Relaxed structures: Co2FeAl

The crystal structure of Co2FeAl was changed from Cmcm to Fm-3m or Cmmm. The composition was held, and the atoms and the lattice relaxed within each structure's symmetry.

Co2FeAl (Cmmm), spin-polarized, relaxed in PBEsol (VASP):
{"group": "Cmmm", "cell": {"a": 5.604, "b": 11.256, "c": 2.829}, "sites": [["Al", "4i", 0, 0.1248, 0], ["Co", "4f", 0.25, 0.25, 0.5], ["Co", "4h", 0.2386, 0.5, 0.5], ["Fe", "4i", 0, 0.3736, 0]]}
